Relaxed structures: Sn3S5Se

In Sn3S5Se, one S atom in 20 (site 2 of 5) was replaced by As or Bi. All runs used one cell of 36 atoms, in which the atoms and the lattice relaxed.

As substituting for S (site 2 of 5) in Sn3S5Se (P3m1), 1 in 20, spin-polarized, relaxed in PBE+D3(BJ) (VASP):
{"group": "P3m1", "cell": {"a": 7.406, "c": 17.521}, "sites": [["As", "1a", 0, 0, 0.7699], ["S", "1a", 0, 0, 0.0803], ["S", "1b", "1/3", "2/3", 0.2434], ["S", "1b", "1/3", "2/3", 0.5898], ["S", "1b", "1/3", "2/3", 0.9133], ["S", "3d", 0.0005, 0.5003, 0.0805], ["S", "3d", 0.3328, 0.1664, 0.9128], ["S", "3d", 0.3337, 0.1668, 0.2434], ["S", "3d", 0.336, 0.168, 0.5861], ["S", "3d", 0.5012, 0.0025, 0.7554], ["Se", "1a", 0, 0, 0.4206], ["Se", "3d", 0.0004, 0.5002, 0.4207], ["Sn", "1c", "2/3", "1/3", 0.3279], ["Sn", "1c", "2/3", "1/3", 0.671], ["Sn", "1c", "2/3", "1/3", 0.9975], ["Sn", "3d", 0.1657, 0.3314, 0.6721], ["Sn", "3d", 0.1667, 0.3333, 0.3276], ["Sn", "3d", 0.1667, 0.3335, 0.9968]]}

Bi substituting for S (site 2 of 5) in Sn3S5Se (P3m1), 1 in 20, spin-polarized, relaxed in PBE+D3(BJ) (VASP):
{"group": "P3m1", "cell": {"a": 7.409, "c": 17.814}, "sites": [["Bi", "1a", 0, 0, 0.7868], ["S", "1a", 0, 0, 0.0824], ["S", "1b", "1/3", "2/3", 0.2438], ["S", "1b", "1/3", "2/3", 0.5852], ["S", "1b", "1/3", "2/3", 0.9178], ["S", "3d", 0.0039, 0.502, 0.0841], ["S", "3d", 0.3333, 0.1666, 0.2434], ["S", "3d", 0.337, 0.1685, 0.9183], ["S", "3d", 0.3414, 0.1707, 0.5821], ["S", "3d", 0.501, 0.0019, 0.7508], ["Se", "1a", 0, 0, 0.4179], ["Se", "3d", 0.5001, 0.0002, 0.4178], ["Sn", "1c", "2/3", "1/3", 0.0054], ["Sn", "1c", "2/3", "1/3", 0.3263], ["Sn", "1c", "2/3", "1/3", 0.6693], ["Sn", "3d", 0.1657, 0.3314, 0.6647], ["Sn", "3d", 0.1667, 0.3335, 0.3265], ["Sn", "3d", 0.1672, 0.3344, 0.0008]]}
